Relaxed structures: LuBiO3

Films of LuBiO3 with (100) faces were cut to different thicknesses. Each has the bulk's composition, and bare surfaces. Indices refer to the conventional cell of the ordered crystal (Pnma). The in-plane lattice was held at the bulk's, and all atoms relaxed.

LuBiO3 (Pnma), relaxed in PBEsol:
{"group": "Pnma", "cell": {"a": 6.078, "b": 8.239, "c": 5.674}, "sites": [["Bi", "4c", 0.0383, 0.25, 0.4882], ["Lu", "4a", 0, 0, 0], ["O", "4c", 0.0482, 0.75, 0.137], ["O", "8d", 0.1832, 0.563, 0.6713]]}

LuBiO3 (Pnma), relaxed in r2SCAN:
{"group": "Pnma", "cell": {"a": 6.122, "b": 8.281, "c": 5.682}, "sites": [["Bi", "4c", 0.0333, 0.25, 0.4877], ["Lu", "4a", 0, 0, 0], ["O", "4c", 0.0463, 0.75, 0.1392], ["O", "8d", 0.1829, 0.5636, 0.669]]}

LuBiO3 (Pnma), relaxed in r2SCAN+D3(BJ):
{"group": "Pnma", "cell": {"a": 6.102, "b": 8.249, "c": 5.664}, "sites": [["Bi", "4c", 0.0352, 0.25, 0.4876], ["Lu", "4a", 0, 0, 0], ["O", "4c", 0.0464, 0.75, 0.1391], ["O", "8d", 0.1825, 0.5632, 0.6688]]}

The (100) surface of LuBiO3 (Pnma), 6.1 Å film, relaxed in HSE06:
20
Lattice="8.2874 0 0 0 5.683 0 0 0 18.2664" pbc="T T F"
O 4.499 4.713 6.684
O 7.932 4.713 6.684
Bi 2.072 5.612 7.142
O 6.216 2.076 7.281
Bi 6.216 5.605 7.599
Lu 4.258 2.934 7.847
Lu 8.173 2.934 7.847
O 2.072 3.652 7.835
O 0.655 0.93 8.553
O 3.488 0.93 8.553
O 4.799 3.772 9.713
O 7.632 3.772 9.713
Lu 0.115 0.092 10.42
Lu 4.029 0.092 10.42
O 6.216 0.81 10.432
Bi 2.072 2.763 10.667
O 2.072 4.918 10.985
Bi 6.216 2.771 11.124
O 0.355 1.871 11.582
O 3.789 1.871 11.582

The (100) surface of LuBiO3 (Pnma), 6.1 Å film, relaxed in PBEsol:
20
Lattice="8.239 0 0 0 5.6738 0 0 0 18.2664" pbc="T T F"
O 4.407 4.703 6.701
O 7.951 4.703 6.701
Bi 2.06 5.561 7.135
O 6.179 2.101 7.304
Bi 6.179 5.6 7.62
Lu 4.238 2.93 7.876
Lu 8.121 2.93 7.876
O 2.06 3.599 7.908
O 0.649 0.959 8.565
O 3.47 0.959 8.565
O 4.769 3.796 9.701
O 7.59 3.796 9.701
Lu 0.118 0.093 10.391
Lu 4.001 0.093 10.391
O 6.179 0.762 10.358
Bi 2.06 2.763 10.646
O 2.06 4.938 10.962
Bi 6.179 2.724 11.132
O 0.288 1.866 11.565
O 3.832 1.866 11.565

The (100) surface of LuBiO3 (Pnma), 6.1 Å film, relaxed in r2SCAN:
20
Lattice="8.2817 0 0 0 5.6818 0 0 0 18.2664" pbc="T T F"
O 4.467 4.706 6.687
O 7.956 4.706 6.687
Bi 2.07 5.598 7.128
O 6.211 2.095 7.297
Bi 6.211 5.603 7.603
Lu 4.256 2.933 7.86
Lu 8.166 2.933 7.86
O 2.07 3.633 7.861
O 0.652 0.942 8.558
O 3.489 0.942 8.558
O 4.793 3.783 9.709
O 7.63 3.783 9.709
Lu 0.115 0.092 10.406
Lu 4.025 0.092 10.406
O 6.211 0.792 10.406
Bi 2.07 2.762 10.664
O 2.07 4.936 10.97
Bi 6.211 2.757 11.138
O 0.326 1.865 11.579
O 3.815 1.865 11.579

The (100) surface of LuBiO3 (Pnma), 6.1 Å film, relaxed in r2SCAN+D3(BJ):
20
Lattice="8.25 0 0 0 5.6635 0 0 0 18.2664" pbc="T T F"
O 4.444 4.695 6.681
O 7.931 4.695 6.681
Bi 2.062 5.582 7.122
O 6.187 2.087 7.287
Bi 6.187 5.584 7.605
Lu 4.238 2.922 7.859
Lu 8.137 2.922 7.859
O 2.062 3.62 7.86
O 0.648 0.938 8.56
O 3.477 0.938 8.56
O 4.773 3.769 9.706
O 7.602 3.769 9.706
Lu 0.113 0.09 10.408
Lu 4.012 0.09 10.408
O 6.187 0.788 10.407
Bi 2.062 2.752 10.661
O 2.062 4.919 10.979
Bi 6.187 2.75 11.145
O 0.319 1.863 11.585
O 3.806 1.863 11.585

The (100) surface of LuBiO3 (Pnma), 9.1 Å film, relaxed in HSE06:
30
Lattice="8.2874 0 0 0 5.683 0 0 0 21.3056" pbc="T T F"
O 4.522 4.785 6.692
O 7.909 4.785 6.692
O 6.216 2.087 7.207
Bi 2.072 0.02 7.32
Lu 4.259 2.944 7.704
Lu 8.172 2.944 7.704
Bi 6.216 5.647 7.663
O 2.072 3.638 7.796
O 0.635 0.982 8.689
O 3.508 0.982 8.689
O 4.675 3.763 9.599
O 7.756 3.763 9.599
Bi 2.072 2.769 10.347
O 6.216 0.828 10.41
Lu 0 0 10.653
Lu 4.144 0 10.653
O 2.072 4.855 10.895
Bi 6.216 2.914 10.959
O 0.531 1.92 11.707
O 3.612 1.92 11.707
O 4.779 4.701 12.616
O 7.652 4.701 12.616
O 6.216 2.045 13.509
Bi 2.072 0.036 13.642
Lu 0.116 2.739 13.602
Lu 4.028 2.739 13.602
Bi 6.216 5.663 13.986
O 2.072 3.596 14.099
O 0.378 0.898 14.614
O 3.765 0.898 14.614

The (100) surface of LuBiO3 (Pnma), 9.1 Å film, relaxed in PBEsol:
30
Lattice="8.239 0 0 0 5.6738 0 0 0 21.3056" pbc="T T F"
O 4.424 4.823 6.748
O 7.934 4.823 6.748
O 6.179 2.128 7.228
Bi 2.06 0.007 7.329
Bi 6.179 0 7.734
Lu 4.239 2.957 7.735
Lu 8.12 2.957 7.735
O 2.06 3.585 7.822
O 0.63 1.041 8.74
O 3.489 1.041 8.74
O 4.632 3.788 9.598
O 7.726 3.788 9.598
Bi 2.06 2.754 10.3
O 6.179 0.787 10.387
Lu 0 0 10.653
Lu 4.12 0 10.653
O 2.06 4.887 10.918
Bi 6.179 2.92 11.006
O 0.513 1.886 11.707
O 3.607 1.886 11.707
O 4.75 4.633 12.565
O 7.609 4.633 12.565
O 6.179 2.088 13.484
Bi 2.06 0 13.572
Lu 0.119 2.717 13.57
Lu 4 2.717 13.57
Bi 6.179 5.667 13.976
O 2.06 3.546 14.078
O 0.305 0.85 14.557
O 3.815 0.85 14.557

The (100) surface of LuBiO3 (Pnma), 9.1 Å film, relaxed in r2SCAN:
30
Lattice="8.2817 0 0 0 5.6818 0 0 0 21.3056" pbc="T T F"
O 4.49 4.796 6.706
O 7.933 4.796 6.706
O 6.211 2.11 7.221
Bi 2.07 0.018 7.313
Lu 4.256 2.948 7.715
Lu 8.166 2.948 7.715
Bi 6.211 5.655 7.685
O 2.07 3.619 7.803
O 0.63 1.003 8.707
O 3.511 1.003 8.707
O 4.661 3.776 9.595
O 7.762 3.776 9.595
Bi 2.07 2.767 10.33
O 6.211 0.805 10.408
Lu 0 0 10.653
Lu 4.141 0 10.653
O 2.07 4.877 10.898
Bi 6.211 2.915 10.975
O 0.52 1.906 11.71
O 3.621 1.906 11.71
O 4.771 4.679 12.598
O 7.651 4.679 12.598
O 6.211 2.063 13.503
Bi 2.07 0.027 13.62
Lu 0.116 2.734 13.591
Lu 4.025 2.734 13.591
Bi 6.211 5.664 13.992
O 2.07 3.571 14.084
O 0.349 0.886 14.599
O 3.792 0.886 14.599

The (100) surface of LuBiO3 (Pnma), 9.1 Å film, relaxed in r2SCAN+D3(BJ):
30
Lattice="8.25 0 0 0 5.6635 0 0 0 21.3056" pbc="T T F"
O 4.464 4.786 6.709
O 7.911 4.786 6.709
O 6.187 2.1 7.218
Bi 2.062 0.017 7.309
Lu 4.238 2.935 7.716
Lu 8.137 2.935 7.716
Bi 6.187 5.635 7.697
O 2.062 3.603 7.803
O 0.627 1 8.712
O 3.498 1 8.712
O 4.641 3.762 9.595
O 7.734 3.762 9.595
Bi 2.062 2.756 10.326
O 6.187 0.802 10.403
Lu 0 0 10.653
Lu 4.125 0 10.653
O 2.062 4.861 10.903
Bi 6.187 2.908 10.979
O 0.516 1.902 11.711
O 3.609 1.902 11.711
O 4.752 4.664 12.593
O 7.623 4.664 12.593
O 6.187 2.061 13.502
Bi 2.062 0.028 13.608
Lu 0.113 2.729 13.589
Lu 4.012 2.729 13.589
Bi 6.187 5.646 13.997
O 2.062 3.564 14.088
O 0.339 0.878 14.596
O 3.786 0.878 14.596

The (100) surface of LuBiO3 (Pnma), 12.2 Å film, relaxed in HSE06:
40
Lattice="8.2874 0 0 0 5.683 0 0 0 24.3447" pbc="T T F"
O 4.515 4.758 6.667
O 7.916 4.758 6.667
O 6.216 2.069 7.208
Bi 2.072 5.673 7.268
Bi 6.216 5.621 7.614
Lu 4.244 2.924 7.718
Lu 8.187 2.924 7.718
O 2.072 3.632 7.785
O 0.644 0.959 8.654
O 3.5 0.959 8.654
O 4.665 3.74 9.605
O 7.766 3.74 9.605
O 6.216 0.821 10.402
Bi 2.072 2.746 10.485
Lu 4.153 0.006 10.568
Lu 8.278 0.006 10.568
O 2.072 4.882 10.942
Bi 6.216 2.885 10.983
O 0.532 1.864 11.777
O 3.612 1.864 11.777
O 4.675 4.706 12.568
O 7.756 4.706 12.568
Bi 2.072 0.043 13.362
O 6.216 2.041 13.403
Lu 0.009 2.847 13.777
Lu 4.135 2.847 13.777
O 2.072 3.663 13.943
Bi 6.216 5.587 13.86
O 0.522 0.899 14.739
O 3.622 0.899 14.739
O 4.787 3.8 15.691
O 7.644 3.8 15.691
Lu 0.1 0.082 16.627
Lu 4.044 0.082 16.627
O 6.216 0.79 16.56
Bi 2.072 2.779 16.73
Bi 6.216 2.831 17.077
O 2.072 4.91 17.137
O 0.371 1.916 17.678
O 3.773 1.916 17.678

The (100) surface of LuBiO3 (Pnma), 12.2 Å film, relaxed in PBEsol:
40
Lattice="8.239 0 0 0 5.6738 0 0 0 24.3447" pbc="T T F"
O 4.422 4.776 6.734
O 7.937 4.776 6.734
O 6.179 2.098 7.245
Bi 2.06 5.637 7.298
Bi 6.179 5.632 7.687
Lu 4.224 2.923 7.769
Lu 8.135 2.923 7.769
O 2.06 3.569 7.839
O 0.638 1.003 8.719
O 3.482 1.003 8.719
O 4.624 3.748 9.628
O 7.735 3.748 9.628
O 6.179 0.781 10.381
Bi 2.06 2.718 10.443
Lu 4.131 0 10.587
Lu 8.227 0 10.587
O 2.06 4.899 10.938
Bi 6.179 2.865 11.043
O 0.514 1.82 11.796
O 3.605 1.82 11.796
O 4.634 4.657 12.549
O 7.725 4.657 12.549
Bi 2.06 0.028 13.302
O 6.179 2.063 13.407
Lu 0.012 2.837 13.758
Lu 4.108 2.837 13.758
Bi 6.179 5.555 13.902
O 2.06 3.618 13.964
O 0.504 0.911 14.717
O 3.615 0.911 14.717
O 4.757 3.84 15.626
O 7.601 3.84 15.626
O 6.179 0.732 16.506
Lu 0.104 0.086 16.576
Lu 4.015 0.086 16.576
Bi 2.06 2.796 16.657
Bi 6.179 2.8 17.047
O 2.06 4.935 17.1
O 0.302 1.939 17.611
O 3.817 1.939 17.611

The (100) surface of LuBiO3 (Pnma), 12.2 Å film, relaxed in r2SCAN:
40
Lattice="8.2817 0 0 0 5.6818 0 0 0 24.3447" pbc="T T F"
O 4.484 4.762 6.685
O 7.939 4.762 6.685
O 6.211 2.089 7.23
Bi 2.07 5.665 7.267
Bi 6.211 5.623 7.638
Lu 4.24 2.923 7.736
Lu 8.182 2.923 7.736
O 2.07 3.61 7.801
O 0.64 0.976 8.676
O 3.501 0.976 8.676
O 4.651 3.747 9.609
O 7.772 3.747 9.609
O 6.211 0.796 10.406
Bi 2.07 2.738 10.473
Lu 4.15 0.004 10.573
Lu 8.272 0.004 10.573
O 2.07 4.901 10.937
Bi 6.211 2.878 11.005
O 0.519 1.846 11.786
O 3.621 1.846 11.786
O 4.66 4.687 12.558
O 7.762 4.687 12.558
Bi 2.07 0.037 13.34
O 6.211 2.06 13.408
Lu 0.009 2.845 13.772
Lu 4.132 2.845 13.772
O 2.07 3.637 13.939
Bi 6.211 5.579 13.872
O 0.51 0.906 14.735
O 3.631 0.906 14.735
O 4.781 3.817 15.668
O 7.642 3.817 15.668
O 6.211 0.769 16.544
Lu 0.1 0.082 16.609
Lu 4.041 0.082 16.609
Bi 2.07 2.783 16.707
Bi 6.211 2.824 17.078
O 2.07 4.929 17.114
O 0.343 1.922 17.66
O 3.798 1.922 17.66

The (100) surface of LuBiO3 (Pnma), 12.2 Å film, relaxed in r2SCAN+D3(BJ):
40
Lattice="8.25 0 0 0 5.6635 0 0 0 24.3447" pbc="T T F"
O 4.461 4.752 6.691
O 7.914 4.752 6.691
O 6.187 2.078 7.231
Bi 2.062 5.647 7.268
Lu 4.223 2.911 7.742
Lu 8.152 2.911 7.742
Bi 6.187 5.604 7.653
O 2.062 3.595 7.808
O 0.637 0.973 8.684
O 3.488 0.973 8.684
O 4.63 3.732 9.614
O 7.745 3.732 9.614
O 6.187 0.796 10.406
Bi 2.062 2.729 10.469
Lu 4.135 0.004 10.576
Lu 8.24 0.004 10.576
O 2.062 4.886 10.939
Bi 6.187 2.871 11.015
O 0.515 1.842 11.788
O 3.61 1.842 11.788
O 4.64 4.674 12.557
O 7.735 4.674 12.557
Bi 2.062 0.04 13.33
O 6.187 2.054 13.406
Lu 0.01 2.836 13.769
Lu 4.115 2.836 13.769
O 2.062 3.627 13.939
Bi 6.187 5.561 13.876
O 0.505 0.901 14.731
O 3.62 0.901 14.731
O 4.762 3.804 15.661
O 7.613 3.804 15.661
O 6.187 0.763 16.537
Lu 0.098 0.079 16.603
Lu 4.027 0.079 16.603
Bi 2.062 2.772 16.692
Bi 6.187 2.816 17.077
O 2.062 4.91 17.114
O 0.336 1.92 17.653
O 3.789 1.92 17.653
